Relaxed structures: Mg2HgZnSe4

In Mg2HgZnSe4, every Se atom was replaced by S or Te. Each began in the structure of Mg2HgZnSe4, and the atoms and the lattice relaxed within its symmetry.

Mg2HgZnS4 (Cm), relaxed in PBEsol (VASP):
{"group": "Cm", "cell": {"a": 14.686, "b": 3.987, "c": 6.876, "beta": 117.32}, "sites": [["Hg", "2a", 0.2502, 0, 0.5811], ["Mg", "2a", 0.0007, 0, 0.6676], ["Mg", "2a", 0.2531, 0.5, 0.0837], ["S", "2a", 0.1763, 0.5, 0.3316], ["S", "2a", 0.1867, 0, 0.8655], ["S", "2a", 0.4419, 0.5, 0.2678], ["S", "2a", 0.4438, 0, 0.7873], ["Zn", "2a", 0.4973, 0, 0.1653]]}

Mg2HgZnS4 (Cm), held on the lattice of Mg2HgZnSe4, relaxed in PBEsol (VASP):
{"group": "Cm", "cell": {"a": 15.441, "b": 4.184, "c": 7.217, "beta": 117.48}, "sites": [["Hg", "2a", 0.2474, 0, 0.5809], ["Mg", "2a", 0.0011, 0, 0.6702], ["Mg", "2a", 0.2528, 0.5, 0.0828], ["S", "2a", 0.1778, 0.5, 0.3348], ["S", "2a", 0.1872, 0, 0.865], ["S", "2a", 0.4425, 0.5, 0.267], ["S", "2a", 0.4425, 0, 0.7861], ["Zn", "2a", 0.4987, 0, 0.1631]]}
